Relaxed structures: KSrNbBiO6

In KSrNbBiO6, every Bi atom was replaced by P, Sb or Ta. Each began in the structure of KSrNbBiO6, and the atoms and the lattice relaxed within its symmetry.

KSrNbBiO6 (F-43m), unstable to distortion according to a learned potential, relaxed in r2SCAN (VASP):
{"group": "F-43m", "cell": {"a": 8.348}, "sites": [["Bi", "4a", 0, 0, 0], ["K", "4c", 0.25, 0.25, 0.25], ["Nb", "4b", 0, 0, 0.5], ["O", "24f", 0, 0, 0.2632], ["Sr", "4d", 0.25, 0.25, 0.75]]}

KSrNbBiO6 (F-43m), unstable to distortion according to a learned potential, relaxed in PBEsol (Quantum ESPRESSO):
{"group": "F-43m", "cell": {"a": 8.329}, "sites": [["Bi", "4a", 0, 0, 0], ["K", "4c", 0.25, 0.25, 0.25], ["Nb", "4b", 0, 0, 0.5], ["O", "24f", 0, 0, 0.2636], ["Sr", "4d", 0.25, 0.25, 0.75]]}

KSrNbPO6 (F-43m), relaxed in PBEsol (Quantum ESPRESSO):
{"group": "F-43m", "cell": {"a": 7.544}, "sites": [["K", "4c", 0.25, 0.25, 0.25], ["Nb", "4b", 0, 0, 0.5], ["O", "24f", 0, 0, 0.2286], ["P", "4a", 0, 0, 0], ["Sr", "4d", 0.25, 0.25, 0.75]]}

KSrNbSbO6 (F-43m), unstable to distortion according to a learned potential, relaxed in PBEsol (Quantum ESPRESSO):
{"group": "F-43m", "cell": {"a": 8.17}, "sites": [["K", "4c", 0.25, 0.25, 0.25], ["Nb", "4b", 0, 0, 0.5], ["O", "24f", 0, 0, 0.2581], ["Sb", "4a", 0, 0, 0], ["Sr", "4d", 0.25, 0.25, 0.75]]}

KSrNbTaO6 (F-43m), relaxed in PBEsol (Quantum ESPRESSO):
{"group": "F-43m", "cell": {"a": 7.99}, "sites": [["K", "4c", 0.25, 0.25, 0.25], ["Nb", "4b", 0, 0, 0.5], ["O", "24f", 0, 0, 0.249], ["Sr", "4d", 0.25, 0.25, 0.75], ["Ta", "4a", 0, 0, 0]]}

KSrNbTaO6 (F-43m), held on the lattice of KSrNbBiO6, relaxed in r2SCAN (VASP):
{"group": "F-43m", "cell": {"a": 8.348}, "sites": [["K", "4c", 0.25, 0.25, 0.25], ["Nb", "4b", 0, 0, 0.5], ["O", "24f", 0, 0, 0.2482], ["Sr", "4d", 0.25, 0.25, 0.75], ["Ta", "4a", 0, 0, 0]]}

KSrNbTaO6 (F-43m), held on the lattice of KSrNbBiO6, relaxed in PBEsol (Quantum ESPRESSO):
{"group": "F-43m", "cell": {"a": 8.329}, "sites": [["K", "4c", 0.25, 0.25, 0.25], ["Nb", "4b", 0, 0, 0.5], ["O", "24f", 0, 0, 0.2482], ["Sr", "4d", 0.25, 0.25, 0.75], ["Ta", "4a", 0, 0, 0]]}
